Relaxed structures from a DFT study of InAs (F-43m) with Zn on 3.12% of the In sites (5.6×10²⁰ cm⁻³); periodic array of neutral dopants, at the undoped r2SCAN+rVV10 lattice

They can include metastable forms, forms that only their symmetry keeps from distorting, and reference structures, such as a clean host or a free molecule. Many lattices were held, and may come from another functional.

A doped cell (32 As, 31 In and 1 Zn atoms), relaxed in r2SCAN on the undoped crystal's lattice:
64
Lattice="12.1647 0 0 0 12.1647 0 0 0 12.1647" pbc="T T T"
In 2.998 3.001 0.029
In 6.08 6.081 0.004
In 12.163 6.082 0.002
In 9.161 9.163 0.027
In 6.084 12.163 0.005
Zn 12.163 12.163 0.001
As 1.429 1.429 1.431
As 10.732 10.733 1.432
As 7.617 1.515 1.525
As 4.548 4.548 1.516
As 10.646 4.547 1.521
As 1.518 7.612 1.522
As 7.613 7.613 1.514
As 4.548 10.645 1.52
In 3 0.027 3.001
In 0.029 2.999 3.003
In 6.081 3.033 3.039
In 3.034 6.079 3.041
In 9.128 6.081 3.037
In 6.081 9.128 3.037
In 12.136 9.162 3.002
In 9.165 12.134 3.007
As 1.517 10.646 4.548
As 4.549 1.509 4.554
As 10.646 1.517 4.554
As 1.513 4.545 4.558
As 7.602 4.56 4.563
As 4.559 7.603 4.563
As 10.651 7.613 4.552
As 7.613 10.649 4.555
In 3.036 3.029 6.089
In 9.125 3.034 6.084
In 6.08 6.081 6.087
In 12.161 6.08 6.084
In 3.032 9.129 6.08
In 9.129 9.126 6.085
In 0.001 12.162 6.085
In 6.08 12.161 6.085
As 1.518 1.514 7.621
As 7.61 1.511 7.617
As 10.649 4.548 7.617
As 4.558 4.558 7.61
As 1.509 7.614 7.613
As 7.605 7.601 7.608
As 4.547 10.648 7.616
As 10.644 10.646 7.618
In 6.078 3.032 9.135
In 3.031 6.083 9.13
In 9.128 6.08 9.135
In 6.081 9.127 9.13
In 9.162 0.029 9.165
In 12.136 2.999 9.165
In 0.026 9.163 9.163
In 3.001 12.132 9.168
As 1.515 4.548 10.647
As 10.646 7.615 10.648
As 7.613 10.647 10.646
As 10.733 1.428 10.737
As 4.547 1.514 10.652
As 7.611 4.548 10.657
As 4.548 7.612 10.653
As 1.429 10.73 10.737
In 9.163 2.998 12.141
In 3 9.16 12.139
